Relaxed structures: CrMnNi6

One point defect at a time was put into CrMnNi6: Ni vacancy (next to 4 Cr and 8 Ni); Ni vacancy (next to 4 Mn and 8 Ni). The perfect cell has 32 atoms. Its lattice was held, and the atoms relaxed.

CrMnNi6 (P4/mmm), spin-polarized, relaxed in r2SCAN:
{"group": "P4/mmm", "cell": {"a": 3.533, "c": 7.084}, "sites": [["Cr", "1a", 0, 0, 0], ["Mn", "1b", 0, 0, 0.5], ["Ni", "1c", 0.5, 0.5, 0], ["Ni", "1d", 0.5, 0.5, 0.5], ["Ni", "4i", 0, 0.5, 0.2475]]}

A neutral Ni vacancy (next to 4 Cr and 8 Ni) in CrMnNi6 (P4/mmm), 32-atom cell, spin-polarized, relaxed in r2SCAN:
{"group": "I4/mmm", "cell": {"a": 7.066, "c": 14.168}, "sites": [["Cr", "8h", 0.2446, 0.2446, 0.5], ["Mn", "8f", 0.25, 0.25, 0.25], ["Ni", "2a", 0, 0, 0], ["Ni", "4c", 0, 0.5, 0], ["Ni", "4d", 0, 0.5, 0.25], ["Ni", "4e", 0, 0, 0.2505], ["Ni", "16n", 0, 0.2475, 0.3762], ["Ni", "16n", 0, 0.2505, 0.1235]]}

A neutral Ni vacancy (next to 4 Cr and 8 Ni) in CrMnNi6 (P4/mmm), 32-atom cell, spin-polarized, relaxed in PBEsol:
{"group": "I4/mmm", "cell": {"a": 6.984, "c": 14.006}, "sites": [["Cr", "8h", 0.247, 0.247, 0.5], ["Mn", "8f", 0.25, 0.25, 0.25], ["Ni", "2a", 0, 0, 0], ["Ni", "4c", 0, 0.5, 0], ["Ni", "4d", 0, 0.5, 0.25], ["Ni", "4e", 0, 0, 0.2514], ["Ni", "16n", 0, 0.2467, 0.3797], ["Ni", "16n", 0, 0.2506, 0.1227]]}

A neutral Ni vacancy (next to 4 Mn and 8 Ni) in CrMnNi6 (P4/mmm), 32-atom cell, spin-polarized, relaxed in r2SCAN:
{"group": "I4/mmm", "cell": {"a": 7.066, "c": 14.168}, "sites": [["Cr", "8f", 0.25, 0.25, 0.25], ["Mn", "8h", 0.2418, 0.2418, 0.5], ["Ni", "2a", 0, 0, 0], ["Ni", "4c", 0, 0.5, 0], ["Ni", "4d", 0, 0.5, 0.25], ["Ni", "4e", 0, 0, 0.2493], ["Ni", "16n", 0, 0.2491, 0.3717], ["Ni", "16n", 0, 0.2505, 0.1254]]}

A neutral Ni vacancy (next to 4 Mn and 8 Ni) in CrMnNi6 (P4/mmm), 32-atom cell, spin-polarized, relaxed in PBEsol:
{"group": "I4/mmm", "cell": {"a": 6.984, "c": 14.006}, "sites": [["Cr", "8f", 0.25, 0.25, 0.25], ["Mn", "8h", 0.242, 0.242, 0.5], ["Ni", "2a", 0, 0, 0], ["Ni", "4c", 0, 0.5, 0], ["Ni", "4d", 0, 0.5, 0.25], ["Ni", "4e", 0, 0, 0.2499], ["Ni", "16n", 0, 0.2495, 0.3717], ["Ni", "16n", 0, 0.2503, 0.1264]]}
